Relaxed structures: GaAl3P3As

The outermost plane of As on both faces of a (11-20) film of GaAl3P3As was replaced by N or Sb. The film has 40 atoms in its cell. They relaxed, at the in-plane lattice that an earlier step gave it.

A (11-20) film of GaAl3P3As, about 10 Å thick (on the ordered crystal's own axes), relaxed in PBEsol:
40
Lattice="12.796 0 0 0 6.736 0 0 0 20.7782" pbc="T T F"
As 7.2 3.203 6.158
P 0.807 3.274 6.378
P 3.956 5.697 6.388
P 10.44 5.714 6.369
Al 6.155 5.216 6.906
Ga 2.962 3.721 7.004
Al 9.401 3.747 6.977
Al 12.6 5.247 7.009
Al 6.425 2.307 8.316
P 0.865 0.031 8.446
As 7.278 0.018 8.386
P 4.032 2.224 8.448
P 10.487 2.246 8.433
Al 0.091 2.291 8.396
Ga 3.256 6.701 8.407
Al 9.757 6.709 8.388
P 0.858 3.365 10.389
Ga 3.248 3.366 10.389
As 7.254 3.354 10.389
Al 9.731 3.371 10.389
Al 0.094 5.632 10.389
P 4.017 5.626 10.389
Al 6.404 5.647 10.389
P 10.496 5.634 10.389
P 0.865 0.031 12.332
P 4.032 2.224 12.33
P 10.487 2.246 12.345
As 7.278 0.018 12.392
Al 0.091 2.291 12.383
Ga 3.256 6.701 12.371
Al 9.757 6.709 12.39
Al 6.425 2.307 12.462
Ga 2.962 3.721 13.774
Al 9.401 3.747 13.801
Al 12.6 5.247 13.769
Al 6.155 5.216 13.872
P 0.807 3.274 14.4
P 3.956 5.697 14.391
P 10.44 5.714 14.409
As 7.2 3.203 14.62

A (11-20) film of GaAl3P3As, about 10 Å thick (on the ordered crystal's own axes), with N for the outermost As, relaxed in PBEsol:
40
Lattice="12.796 0 0 0 6.736 0 0 0 21.4617" pbc="T T F"
P 0.797 3.255 6.72
P 4.098 5.577 6.748
P 10.316 5.616 6.751
N 7.308 3.601 7.403
Ga 2.955 3.681 7.355
Al 6.271 5.089 7.416
Al 12.511 5.184 7.361
Al 9.12 3.766 7.487
Al 6.521 2.431 8.61
As 7.284 0.119 8.704
P 10.43 2.235 8.748
Al 0.061 2.258 8.725
P 0.861 6.726 8.746
Ga 3.296 6.669 8.713
P 4.095 2.202 8.756
Al 9.744 6.694 8.759
P 0.871 3.31 10.731
Ga 3.291 3.321 10.731
Al 9.715 3.345 10.731
As 7.231 3.42 10.731
Al 0.134 5.599 10.731
P 4.013 5.61 10.731
P 10.526 5.601 10.731
Al 6.41 5.743 10.731
P 4.095 2.202 12.706
P 10.43 2.235 12.714
Al 0.061 2.258 12.737
P 0.861 6.726 12.716
Ga 3.296 6.669 12.748
Al 9.744 6.694 12.703
As 7.284 0.119 12.757
Al 6.521 2.431 12.852
Al 9.12 3.766 13.975
Al 6.271 5.089 14.045
N 7.308 3.601 14.059
Ga 2.955 3.681 14.107
Al 12.511 5.184 14.1
P 0.797 3.255 14.742
P 4.098 5.577 14.713
P 10.316 5.616 14.711

A (11-20) film of GaAl3P3As, about 10 Å thick (on the ordered crystal's own axes), with Sb for the outermost As, relaxed in PBEsol:
40
Lattice="12.796 0 0 0 6.736 0 0 0 21.4617" pbc="T T F"
Sb 7.177 3.09 6.225
P 0.805 3.284 6.723
P 3.916 5.728 6.725
P 10.471 5.742 6.7
Al 9.496 3.727 7.247
Al 6.129 5.256 7.181
Ga 2.961 3.732 7.345
Al 12.622 5.27 7.35
Al 0.094 2.301 8.742
Al 6.404 2.274 8.662
As 7.274 6.721 8.729
Al 9.757 6.712 8.721
P 0.865 0.046 8.801
P 4.018 2.233 8.797
P 10.497 2.249 8.783
Ga 3.247 6.712 8.759
As 7.255 3.326 10.731
P 0.852 3.383 10.731
Ga 3.237 3.38 10.731
Al 9.729 3.379 10.731
Al 0.08 5.643 10.731
P 4.019 5.631 10.731
Al 6.403 5.615 10.731
P 10.484 5.643 10.731
P 0.865 0.046 12.661
P 4.018 2.233 12.664
P 10.497 2.249 12.678
Al 0.094 2.301 12.719
Ga 3.247 6.712 12.703
As 7.274 6.721 12.733
Al 9.757 6.712 12.741
Al 6.404 2.274 12.8
Ga 2.961 3.732 14.116
Al 12.622 5.27 14.112
Al 9.496 3.727 14.215
Al 6.129 5.256 14.28
P 0.805 3.284 14.739
P 3.916 5.728 14.736
P 10.471 5.742 14.762
Sb 7.177 3.09 15.236
